Relaxed structures: WTiS4

Hydrostatic pressure was applied to WTiS4. The atoms and the lattice relaxed at each pressure.

WTiS4 (Imma), at 5 GPa, relaxed in r2SCAN:
{"group": "Imma", "cell": {"a": 6.525, "b": 6.832, "c": 9.412}, "sites": [["S", "8h", 0, 0.0074, 0.7555], ["S", "8i", 0.2417, 0.25, 0.9958], ["Ti", "4b", 0, 0, 0.5], ["W", "4c", 0.25, 0.25, 0.25]]}

WTiS4 (Imma), at 5 GPa, relaxed in PBEsol:
{"group": "Imma", "cell": {"a": 6.404, "b": 6.712, "c": 9.223}, "sites": [["S", "8h", 0, 0.0141, 0.7584], ["S", "8i", 0.2359, 0.25, 0.9916], ["Ti", "4b", 0, 0, 0.5], ["W", "4c", 0.25, 0.25, 0.25]]}

WTiS4 (Imma), at 10 GPa, relaxed in r2SCAN:
{"group": "Imma", "cell": {"a": 6.423, "b": 6.713, "c": 9.246}, "sites": [["S", "8h", 0, 0.0125, 0.7576], ["S", "8i", 0.2376, 0.25, 0.9928], ["Ti", "4b", 0, 0, 0.5], ["W", "4c", 0.25, 0.25, 0.25]]}

WTiS4 (Imma), at 10 GPa, relaxed in PBEsol:
{"group": "Imma", "cell": {"a": 6.306, "b": 6.599, "c": 9.076}, "sites": [["S", "8h", 0, 0.0193, 0.76], ["S", "8i", 0.2317, 0.25, 0.9891], ["Ti", "4b", 0, 0, 0.5], ["W", "4c", 0.25, 0.25, 0.25]]}

WTiS4 (Imma), at 15 GPa, relaxed in r2SCAN:
{"group": "Imma", "cell": {"a": 6.337, "b": 6.619, "c": 9.113}, "sites": [["S", "8h", 0, 0.0166, 0.7591], ["S", "8i", 0.2343, 0.25, 0.9905], ["Ti", "4b", 0, 0, 0.5], ["W", "4c", 0.25, 0.25, 0.25]]}

WTiS4 (Imma), at 15 GPa, relaxed in PBEsol:
{"group": "Imma", "cell": {"a": 6.226, "b": 6.51, "c": 8.955}, "sites": [["S", "8h", 0, 0.0232, 0.7614], ["S", "8i", 0.2287, 0.25, 0.987], ["Ti", "4b", 0, 0, 0.5], ["W", "4c", 0.25, 0.25, 0.25]]}

WTiS4 (Imma), at 20 GPa, relaxed in r2SCAN:
{"group": "Imma", "cell": {"a": 6.264, "b": 6.539, "c": 9.002}, "sites": [["S", "8h", 0, 0.02, 0.7603], ["S", "8i", 0.2316, 0.25, 0.9887], ["Ti", "4b", 0, 0, 0.5], ["W", "4c", 0.25, 0.25, 0.25]]}

WTiS4 (Imma), at 20 GPa, relaxed in PBEsol:
{"group": "Imma", "cell": {"a": 6.16, "b": 6.438, "c": 8.851}, "sites": [["S", "8h", 0, 0.0263, 0.7626], ["S", "8i", 0.2263, 0.25, 0.9852], ["Ti", "4b", 0, 0, 0.5], ["W", "4c", 0.25, 0.25, 0.25]]}
